Sn3Sb2Se3Te3 (C2/m)

The starting structure is that of Ge3Sb2Te6 (C2/m), with half of the Te replaced by Se and Ge replaced by Sn in one ordered arrangement.

Method
r2SCAN: meta-GGA DFT (VASP), gave the structure
PBEsol: plane-wave DFT (VASP), relaxed for itself
MACE-MPA-0: machine-learned potential, relaxed for itself

Computing times, on virtual CPUs of a shared Intel Xeon server
Method | k-points | One run
r2SCAN (VASP) | 6×6×4 | not given
r2SCAN (GPAW) | 6×6×4 | 9 min on 8 CPUs
PBEsol (VASP) | 6×6×4 | not given
OFR2 (VASP) | 6×6×4 | not given
HSE06 (VASP) | 3×3×2 | not given
MACE-MPA-0 | n/a | under 1 s on 1 CPU
One run is the wall time to compute the 11-atom cell from scratch, at fixed geometry with those k-points, plus any analysis of its bands, orbitals and charges, which differs between methods.

A machine-learned potential finds that this structure, once disturbed, distorts and gains at least 14 meV per atom. The density of states is a broadened average over interpolated bands, and can be 20% or more from the value at the Fermi level itself.

Structure
The crystal is monoclinic (C2/m). Its primitive cell in fractional coordinates:
a, b, c = 7.474, 7.474, 8.486 Å; α, β, γ = 107.62°, 107.62°, 47.64°
Se 0.5 0.5 0.5
Se 0.1721 0.1721 0.8293
Se 0.8279 0.8279 0.1707
Sn 0.6758 0.6758 0.3347
Sn 0 0 0.5
Sn 0.3242 0.3242 0.6653
Sb 0.338 0.338 0.165
Sb 0.662 0.662 0.835
Te 0.1612 0.1612 0.3139
Te 0.5 0.5 0
Te 0.8388 0.8388 0.6861

Properties
Property | r2SCAN | PBEsol | MACE-MPA-0
Formation energy (eV/atom) | −0.198 | −0.219 | −0.238
Volume per atom (Å³) | 30.05 | 28.96 | 30.52
Density of states within 0.4 eV of E_F (states/eV per atom) | 0.31 | 0.34 | n/a

It has no band gap in r2SCAN.

Stability
At 0 K, MACE-MPA-0 finds it unstable, with imaginary vibration at the zone centre (down to 81i cm⁻¹).